Relaxed structures: Mg5Zn2O7

One point defect at a time was put into Mg5Zn2O7: O vacancy (next to 4 Mg and 2 Zn); Mg vacancy (site 3 of 3); H interstitial. The perfect cell has 42 atoms. Its lattice was held, and the atoms relaxed.

Mg5Zn2O7 (C2/m), relaxed in PBE (VASP):
{"group": "C2/m", "cell": {"a": 10.012, "b": 3.025, "c": 9.064, "beta": 95.68}, "sites": [["Mg", "2c", 0, 0, 0.5], ["Mg", "4i", 0.0736, 0.5, 0.7876], ["Mg", "4i", 0.1421, 0, 0.0732], ["O", "2b", 0, 0.5, 0], ["O", "4i", 0.0666, 0, 0.2832], ["O", "4i", 0.1389, 0.5, 0.5722], ["O", "4i", 0.2143, 0, 0.8603], ["Zn", "4i", 0.2132, 0.5, 0.3569]]}

A neutral O vacancy (next to 4 Mg and 2 Zn) in Mg5Zn2O7 (C2/m), 42-atom cell, relaxed in PBE (VASP):
41
Lattice="5.0062 4.5378 0.0036 -5.0062 4.5378 -0.0036 -0.9037 0 9.0185" pbc="T T T"
Mg -3.655 4.538 0.649
Mg 1.342 3.026 0.677
Mg 1.342 6.05 0.677
O -2.282 3.024 1.243
O -2.282 6.052 1.243
O 2.716 4.538 1.28
Mg -0.942 1.523 1.909
Mg -0.954 4.538 1.916
Mg -0.942 7.553 1.909
O 0.393 3.02 2.543
O -4.603 4.538 2.508
O 0.393 6.056 2.543
Zn -3.197 3.005 3.25
Zn 1.783 4.538 3.25
Zn -3.197 6.071 3.25
O -1.791 1.515 3.836
O -1.804 4.538 3.849
O -1.791 7.56 3.836
Mg -5.419 4.538 4.392
Mg -0.456 3.017 4.516
Mg -0.456 6.059 4.516
O 0.802 4.538 5.135
O 0.821 1.48 5.16
O 0.821 7.596 5.16
Zn -2.749 4.538 5.769
Zn 2.515 3.274 5.896
Zn 2.515 5.802 5.896
O -1.332 3.011 6.466
O -1.332 6.065 6.466
Mg 0.105 1.588 7.099
Mg 0.022 4.538 7.086
Mg 0.105 7.487 7.099
O -3.677 4.538 7.733
O 1.363 3.04 7.786
O 1.363 6.036 7.786
Mg -2.261 3.022 8.349
Mg -2.261 6.054 8.349
Mg 2.702 4.538 8.441
O -0.915 1.5 8.985
O -0.92 4.538 9.009
O -0.915 7.576 8.985

A neutral Mg vacancy (site 3 of 3) in Mg5Zn2O7 (C2/m), 42-atom cell, spin-polarized, relaxed in PBE (VASP):
{"group": "C2/m", "cell": {"a": 10.012, "b": 9.076, "c": 9.064, "beta": 95.68}, "sites": [["Mg", "4h", 0, 0.3292, 0.5], ["Mg", "4i", 0.0745, 0.5, 0.7874], ["Mg", "4i", 0.1433, 0, 0.068], ["Mg", "8j", 0.0732, 0.1651, 0.7835], ["Mg", "8j", 0.1414, 0.3321, 0.0745], ["O", "2b", 0, 0.5, 0], ["O", "4g", 0, 0.1667, 0], ["O", "4i", 0.0755, 0, 0.2739], ["O", "4i", 0.1394, 0.5, 0.5717], ["O", "4i", 0.214, 0, 0.857], ["O", "8j", 0.0653, 0.3324, 0.2839], ["O", "8j", 0.152, 0.1806, 0.579], ["O", "8j", 0.214, 0.3331, 0.8622], ["Zn", "4i", 0.22, 0.5, 0.3618], ["Zn", "8j", 0.2058, 0.1611, 0.3581]]}

A neutral H interstitial in Mg5Zn2O7 (C2/m), 42-atom cell, spin-polarized, relaxed in PBE (VASP):
43
Lattice="5.0062 4.5378 0.0036 -5.0062 4.5378 -0.0036 -0.9037 0 9.0185" pbc="T T T"
O 0.001 1.538 0.019
O 0.001 7.583 0.019
Mg 1.37 3.054 0.652
Mg -3.65 4.56 0.695
Mg 1.37 6.067 0.651
O -2.263 3.049 1.272
O 2.736 4.56 1.269
O -2.263 6.072 1.272
Mg -0.938 1.537 1.924
Mg -0.889 4.56 1.855
Mg -0.938 7.584 1.924
O 0.425 3.058 2.526
O 0.424 6.062 2.526
O -4.608 4.56 2.554
Zn -3.279 2.925 3.17
Zn 1.836 4.56 3.243
Zn -3.278 6.193 3.17
O -1.425 4.56 3.803
O -1.755 1.548 3.869
O -1.756 7.572 3.869
H -2.402 4.557 4.014
Mg -5.431 4.56 4.522
Mg -0.4 3.009 4.564
Mg -0.401 6.111 4.565
O 0.877 1.538 5.208
O 0.924 4.56 5.191
O 0.877 7.582 5.209
Zn 2.313 3.048 5.82
Zn 2.314 6.074 5.82
Zn -2.786 4.561 5.996
O -1.312 3.059 6.49
O 3.71 4.56 6.497
O -1.312 6.061 6.49
Mg 0.014 1.543 7.146
Mg 0.042 4.56 7.114
Mg 0.014 7.578 7.146
O 1.375 3.045 7.786
O -3.65 4.56 7.833
O 1.375 6.075 7.786
Mg -2.254 3.032 8.387
Mg 2.752 4.56 8.378
Mg -2.254 6.089 8.387
O -0.896 4.56 9.012
